Computed properties of SnGeSi2C2 (Pmm2)

This crystal was built from GeSiC (I-4m2; itself made from Si by substitution) by making a 2 + 2 superlattice of Ge and Sn (001) planes (on the ordered crystal's own axes).

Method
The geometry is from r2SCAN (VASP, 520 eV cutoff) under symmetry constraints. Single-point runs followed with the hybrid HSE06 (VASP).

Computing times, on virtual CPUs of a shared Intel Xeon server
Method | k-points | One run
r2SCAN (VASP) | 10×10×2 | 3.3 min on 4 CPUs
LAK (VASP) | 10×10×2 | 7.1 min on 4 CPUs
HSE06 (VASP) | 10×10×2 | 36 min on 16 CPUs
One run is the wall time to compute the 12-atom cell from scratch, at fixed geometry with those k-points, plus any analysis of its bands, orbitals and charges, which differs between methods. HSE06 (VASP) takes its exact exchange from every second k-point along each axis.

The formation energy's elemental references include diamond-cubic C. HSE06 tends to make a metal's bands too wide and its moments too large, so a GGA is often nearer to measurement. The density of states is a broadened average over interpolated bands, and can be 20% or more from the value at the Fermi level itself.

Structure
{"space_group": "Pmm2 (No. 25)", "abc_angstrom": [3.44, 3.451, 15.474], "angles": [90, 90, 90], "sites": [["C", "1d", 0.5, 0.5, 0.6546], ["C", "1a", 0, 0, 0.187], ["C", "1a", 0, 0, 0.8279], ["C", "1d", 0.5, 0.5, 0.331], ["Si", "1b", 0, 0.5, 0.5907], ["Si", "1c", 0.5, 0, 0.1257], ["Si", "1b", 0, 0.5, 0.8867], ["Si", "1c", 0.5, 0, 0.3961], ["Sn", "1d", 0.5, 0.5, 0.0065], ["Ge", "1a", 0, 0, 0.4935], ["Sn", "1c", 0.5, 0, 0.7406], ["Ge", "1b", 0, 0.5, 0.2597]]}

Properties
Method | Formation energy (eV/atom) | Volume per atom (Å³) | Density of states within 0.4 eV of E_F (states/eV per atom)
r2SCAN | 0.487 | 15.31 | 0.17
HSE06 | n/a | n/a | 0.12

It has no band gap in r2SCAN. It has none in HSE06 either. VdW-DF2 in the program VASP disagrees on the volume per atom, giving 16.82 Å³.

Stability
At 0 K, the machine-learned potential PET-OMat-S finds it unstable, with imaginary vibration in a supercell of 48 atoms (down to 111i cm⁻¹). In r2SCAN it is unstable against its elements.